Relaxed structures: TlAlMo2O8

Films of TlAlMo2O8 with (10-10) faces were cut to different thicknesses. Each has the bulk's composition, and bare surfaces. The in-plane lattice was held at the bulk's, and all atoms relaxed.

The (10-10) surface of TlAlMo2O8 (P-3m1), 4.8 Å film, relaxed in r2SCAN:
12
Lattice="5.5652 0 0 0 7.3659 0 0 0 16.2138" pbc="T T F"
Mo 0 2.524 6.297
O 0 0.867 6.712
O 1.466 3.341 6.783
O 4.099 3.341 6.783
O 2.783 5.502 7.563
Tl 2.783 0 8.107
Al 2.783 3.683 8.107
O 2.783 1.863 8.651
O 1.466 4.025 9.431
O 4.099 4.025 9.431
O 0 6.499 9.501
Mo 0 4.842 9.916

The (10-10) surface of TlAlMo2O8 (P-3m1), 4.8 Å film, relaxed in PBEsol:
12
Lattice="5.5664 0 0 0 7.3218 0 0 0 16.2138" pbc="T T F"
Mo 0 2.505 6.28
O 0 0.845 6.68
O 1.469 3.309 6.78
O 4.098 3.309 6.78
O 2.783 5.47 7.536
Tl 2.783 0 8.107
Al 2.783 3.661 8.107
O 2.783 1.852 8.678
O 1.469 4.013 9.434
O 4.098 4.013 9.434
O 0 6.477 9.534
Mo 0 4.816 9.934
